Relaxed structures: CoTl2GeO6

In CoTl2GeO6, one Tl atom in 8 (site 2 of 2) was replaced by Si, Sn or Pb. All runs used one cell of 40 atoms, in which the atoms and the lattice relaxed.

Si substituting for Tl (site 2 of 2) in CoTl2GeO6 (R3), 1 in 8, spin-polarized, relaxed in r2SCAN:
{"group": "R3", "cell": {"a": 10.731, "c": 13.365}, "sites": [["Co", "3a", 0, 0, 0.7716], ["Co", "9b", 0.1664, 0.8276, 0.1094], ["Ge", "3a", 0, 0, 0.2695], ["Ge", "9b", 0.0152, 0.5032, 0.2731], ["O", "9b", 0.0006, 0.1982, 0.0122], ["O", "9b", 0.0121, 0.8568, 0.5296], ["O", "9b", 0.0175, 0.865, 0.1919], ["O", "9b", 0.0308, 0.6676, 0.6742], ["O", "9b", 0.0446, 0.3597, 0.2089], ["O", "9b", 0.0531, 0.1939, 0.7099], ["O", "9b", 0.1373, 0.0175, 0.3727], ["O", "9b", 0.1874, 0.7308, 0.512], ["Si", "3a", 0, 0, 0.4744], ["Tl", "3a", 0, 0, 0.0395], ["Tl", "9b", 0.0166, 0.5075, 0.5325], ["Tl", "9b", 0.1683, 0.3404, 0.3551]]}

Si substituting for Tl (site 2 of 2) in CoTl2GeO6 (R3), 1 in 8, spin-polarized, relaxed in PBEsol:
{"group": "R3", "cell": {"a": 10.72, "c": 13.293}, "sites": [["Co", "3a", 0, 0, 0.775], ["Co", "9b", 0.1676, 0.8286, 0.1089], ["Ge", "3a", 0, 0, 0.2675], ["Ge", "9b", 0.016, 0.5038, 0.2734], ["O", "9b", 0.0013, 0.6985, 0.0094], ["O", "9b", 0.0029, 0.2015, 0.0129], ["O", "9b", 0.0107, 0.855, 0.5295], ["O", "9b", 0.0187, 0.8644, 0.1897], ["O", "9b", 0.0467, 0.3591, 0.2079], ["O", "9b", 0.053, 0.1912, 0.7112], ["O", "9b", 0.138, 0.0183, 0.373], ["O", "9b", 0.1887, 0.7312, 0.512], ["Si", "3a", 0, 0, 0.4736], ["Tl", "3a", 0, 0, 0.0372], ["Tl", "9b", 0.0163, 0.5073, 0.5323], ["Tl", "9b", 0.1687, 0.3405, 0.3554]]}

Sn substituting for Tl (site 2 of 2) in CoTl2GeO6 (R3), 1 in 8, spin-polarized, relaxed in r2SCAN:
{"group": "R3", "cell": {"a": 10.789, "c": 13.593}, "sites": [["Co", "3a", 0, 0, 0.7703], ["Co", "9b", 0.0015, 0.5006, 0.7714], ["Ge", "3a", 0, 0, 0.2696], ["Ge", "9b", 0.0033, 0.4993, 0.2752], ["O", "9b", 0.0086, 0.8236, 0.5341], ["O", "9b", 0.0298, 0.867, 0.2028], ["O", "9b", 0.0337, 0.3644, 0.2055], ["O", "9b", 0.0363, 0.6774, 0.6912], ["O", "9b", 0.0415, 0.1844, 0.7007], ["O", "9b", 0.1433, 0.4624, 0.6957], ["O", "9b", 0.1462, 0.0213, 0.3688], ["O", "9b", 0.1805, 0.1374, 0.8637], ["Sn", "3a", 0, 0, 0.4852], ["Tl", "3a", 0, 0, 0.0029], ["Tl", "9b", 0.0028, 0.5017, 0.5076], ["Tl", "9b", 0.1681, 0.3366, 0.3404]]}

Sn substituting for Tl (site 2 of 2) in CoTl2GeO6 (R3), 1 in 8, spin-polarized, relaxed in PBEsol:
{"group": "R3", "cell": {"a": 10.78, "c": 13.502}, "sites": [["Co", "3a", 0, 0, 0.7699], ["Co", "9b", 0.0015, 0.5004, 0.7709], ["Ge", "3a", 0, 0, 0.2684], ["Ge", "9b", 0.0032, 0.499, 0.2749], ["O", "9b", 0.0068, 0.8205, 0.5335], ["O", "9b", 0.0321, 0.8668, 0.2016], ["O", "9b", 0.0357, 0.3644, 0.2042], ["O", "9b", 0.0364, 0.6749, 0.6927], ["O", "9b", 0.0411, 0.1814, 0.7013], ["O", "9b", 0.1408, 0.4621, 0.6966], ["O", "9b", 0.148, 0.0232, 0.3691], ["O", "9b", 0.1776, 0.135, 0.8635], ["Sn", "3a", 0, 0, 0.4864], ["Tl", "3a", 0, 0, 0.0025], ["Tl", "9b", 0.0027, 0.5018, 0.5083], ["Tl", "9b", 0.1679, 0.8318, 0.3408]]}

Pb substituting for Tl (site 2 of 2) in CoTl2GeO6 (R3), 1 in 8, spin-polarized, relaxed in r2SCAN:
{"group": "R3", "cell": {"a": 10.806, "c": 13.541}, "sites": [["Co", "3a", 0, 0, 0.7712], ["Co", "9b", 0.0002, 0.5012, 0.7719], ["Ge", "3a", 0, 0, 0.2753], ["Ge", "9b", 0.1667, 0.8305, 0.6073], ["O", "9b", 0.0027, 0.7885, 0.5334], ["O", "9b", 0.009, 0.3052, 0.5321], ["O", "9b", 0.0289, 0.8688, 0.2012], ["O", "9b", 0.0379, 0.1796, 0.6931], ["O", "9b", 0.0404, 0.6824, 0.698], ["O", "9b", 0.1415, 0.4621, 0.6961], ["O", "9b", 0.1535, 0.0241, 0.3627], ["O", "9b", 0.1669, 0.1353, 0.8689], ["Pb", "3a", 0, 0, 0.5133], ["Tl", "3a", 0, 0, 0.0076], ["Tl", "9b", 0.0002, 0.5009, 0.006], ["Tl", "9b", 0.1669, 0.8331, 0.8399]]}

Pb substituting for Tl (site 2 of 2) in CoTl2GeO6 (R3), 1 in 8, spin-polarized, relaxed in PBEsol:
{"group": "R3", "cell": {"a": 10.8, "c": 13.449}, "sites": [["Co", "3a", 0, 0, 0.7719], ["Co", "9b", 0.1662, 0.8317, 0.1046], ["Ge", "3a", 0, 0, 0.2748], ["Ge", "9b", 0.1659, 0.8292, 0.6065], ["O", "9b", 0.0082, 0.3036, 0.5313], ["O", "9b", 0.0324, 0.8702, 0.1998], ["O", "9b", 0.0378, 0.1758, 0.6934], ["O", "9b", 0.0408, 0.6808, 0.6994], ["O", "9b", 0.1164, 0.6667, 0.1996], ["O", "9b", 0.139, 0.4612, 0.6976], ["O", "9b", 0.158, 0.0286, 0.3621], ["O", "9b", 0.1629, 0.1326, 0.8689], ["Pb", "3a", 0, 0, 0.5172], ["Tl", "3a", 0, 0, 0.0088], ["Tl", "9b", 0.0001, 0.5005, 0.0054], ["Tl", "9b", 0.1669, 0.8325, 0.8404]]}
